Relaxed structures: MnFePtNi

In MnFePtNi, every Ni atom was replaced by Co or Pd. Each began in the structure of MnFePtNi, and the atoms and the lattice relaxed within its symmetry.

MnFePtNi (P4mm), spin-polarized, not the ground state, unstable to distortion according to a learned potential, relaxed in PBE (VASP):
{"group": "P4mm", "cell": {"a": 3.097, "c": 5.581}, "sites": [["Fe", "1a", 0, 0, 0.5197], ["Mn", "1a", 0, 0, 0.9836], ["Ni", "1b", 0.5, 0.5, 0.7404], ["Pt", "1b", 0.5, 0.5, 0.2563]]}

MnFePtCo (P4mm), spin-polarized, relaxed in PBE (VASP):
{"group": "P4mm", "cell": {"a": 2.887, "c": 6.328}, "sites": [["Co", "1b", 0.5, 0.5, 0.7422], ["Fe", "1a", 0, 0, 0.5274], ["Mn", "1a", 0, 0, 0.977], ["Pt", "1b", 0.5, 0.5, 0.2534]]}

MnFePtPd (P4mm), spin-polarized, not the ground state, unstable to distortion according to a learned potential, relaxed in PBE (VASP):
{"group": "P4mm", "cell": {"a": 3.19, "c": 5.787}, "sites": [["Fe", "1a", 0, 0, 0.4941], ["Mn", "1a", 0, 0, 0.0001], ["Pd", "1b", 0.5, 0.5, 0.7463], ["Pt", "1b", 0.5, 0.5, 0.2595]]}

MnFePtPd (P4mm), spin-polarized, not the ground state, unstable to distortion according to a learned potential, relaxed in r2SCAN (VASP):
{"group": "P4mm", "cell": {"a": 3.16, "c": 5.869}, "sites": [["Fe", "1a", 0, 0, 0.4963], ["Mn", "1a", 0, 0, 0.999], ["Pd", "1b", 0.5, 0.5, 0.7435], ["Pt", "1b", 0.5, 0.5, 0.2613]]}

MnFePtPd (P4mm), held on the lattice of MnFePtNi, spin-polarized, relaxed in PBE (VASP):
{"group": "P4mm", "cell": {"a": 3.097, "c": 5.581}, "sites": [["Fe", "1a", 0, 0, 0.4977], ["Mn", "1a", 0, 0, 0.9986], ["Pd", "1b", 0.5, 0.5, 0.7471], ["Pt", "1b", 0.5, 0.5, 0.2566]]}
